Cu2CoSiS4 (Pc)

Cu2CoSiS4 was derived from Cu2ZnSiS4 (Pc) by replacing Zn by Co.

How was it computed?
The geometry is from HSE06 (420 eV cutoff) under symmetry constraints. Values from r2SCAN follow a separate relaxation.

Computing times, on virtual CPUs of a shared AMD EPYC server
Method | k-points | One run
HSE06 | 4×3×3 | 2.8 min on 4 CPUs
r2SCAN | 6×4×4 | 1.7 min on 4 CPUs
r2SCAN+rVV10 | 6×4×4 | 2 min on 2 CPUs
HSE12s | 4×3×3 | 2.5 min on 4 CPUs
One run is the wall time to compute the 16-atom cell from scratch, at fixed geometry with those k-points, plus any analysis of its bands, orbitals and charges, which differs between methods. Semilocal runs correct the energies, forces and stresses of HSE06 and HSE12s for a coarse k-mesh, and a single run's time leaves them out.

The formation energy's elemental references include the S8 molecule. The HSE06 k-mesh is coarse, which can put its gap about 0.05 eV off. Bulk Cu2CoSiS4 was computed with parallel spins. At its relaxed geometry under PBEsol, one antiparallel start ends about 20 meV per magnetic atom lower, so the moment, gap and stability given are not the ground state's. That test may not hold for HSE06, which finds much larger moments.

Where are the atoms?
data_Cu2CoSiS4
_symmetry_space_group_name_H-M 'Pc'
_symmetry_Int_Tables_number 7
_cell_length_a 6.133
_cell_length_b 6.407
_cell_length_c 9.616
_cell_angle_alpha 90
_cell_angle_beta 129.55
_cell_angle_gamma 90
loop_
_atom_site_label
_atom_site_fract_x
_atom_site_fract_y
_atom_site_fract_z
Si1 0.5 0.1743 0.497
S1 0.1522 0.1794 0.4987
S2 0.3792 0.3269 0.2594
S3 0.6172 0.1397 0.9954
S4 0.853 0.6713 0.235
Cu1 0.9978 0.1512 0.9983
Cu2 0.2436 0.6705 0.2496
Co1 0.7458 0.325 0.2435

What does the calculation predict?
Property | HSE06 | r2SCAN
Band gap (eV) | 2.17 | 0.69
Formation energy (eV/atom) | −0.708 | −0.592
Spin moment per atom (μB) | 0.38 | 0.38
Volume per atom (Å³) | 18.21 | 17.62

The hybrid HSE12s in a DFT program disagrees on the band gap, giving 2.90 eV. PBEsol in a DFT program disagrees on the band gap, giving 0.00 eV.

What has been measured?
A sample of this composition has been made, with a cell that fits I-42m (Quintero et al., 2014).

What is known of its stability?
At 0 K, HSE06 finds no imaginary vibration at the zone centre.